Relaxed structures: Hf2Ti3N5

Biaxial strain was applied to Hf2Ti3N5 in the (0001) plane. Positive strain is tensile. Indices refer to the conventional cell of the ordered crystal (R-3m). On the cubic axes of the simpler crystal in which Ti and Hf aren't told apart, (0001) is of the type {111}. The atoms and the rest of the lattice relaxed, so that the only stress is the imposed one.

Hf2Ti3N5 (R-3m), -1% biaxial strain in the (0001) plane, relaxed in PBE (VASP):
{"group": "R-3m", "cell": {"a": 3.068, "c": 38.032}, "sites": [["Hf", "6c", 0, 0, 0.2025], ["N", "3b", 0, 0, 0.5], ["N", "6c", 0, 0, 0.0958], ["N", "6c", 0, 0, 0.3016], ["Ti", "3a", 0, 0, 0], ["Ti", "6c", 0, 0, 0.3968]]}

Hf2Ti3N5 (R-3m), +1% biaxial strain in the (0001) plane, relaxed in PBE (VASP):
{"group": "R-3m", "cell": {"a": 3.129, "c": 37.468}, "sites": [["Hf", "6c", 0, 0, 0.2026], ["N", "3b", 0, 0, 0.5], ["N", "6c", 0, 0, 0.0962], ["N", "6c", 0, 0, 0.3015], ["Ti", "3a", 0, 0, 0], ["Ti", "6c", 0, 0, 0.3968]]}

Hf2Ti3N5 (R-3m), +2% biaxial strain in the (0001) plane, relaxed in PBE (VASP):
{"group": "R-3m", "cell": {"a": 3.16, "c": 37.201}, "sites": [["Hf", "6c", 0, 0, 0.2027], ["N", "3b", 0, 0, 0.5], ["N", "6c", 0, 0, 0.0964], ["N", "6c", 0, 0, 0.3015], ["Ti", "3a", 0, 0, 0], ["Ti", "6c", 0, 0, 0.3968]]}

Hf2Ti3N5 (R-3m), +2% biaxial strain in the (0001) plane, other dimensions held, relaxed in PBE (VASP):
{"group": "R-3m", "cell": {"a": 3.16, "c": 37.741}, "sites": [["Hf", "6c", 0, 0, 0.2026], ["N", "3b", 0, 0, 0.5], ["N", "6c", 0, 0, 0.0965], ["N", "6c", 0, 0, 0.3014], ["Ti", "3a", 0, 0, 0], ["Ti", "6c", 0, 0, 0.3968]]}
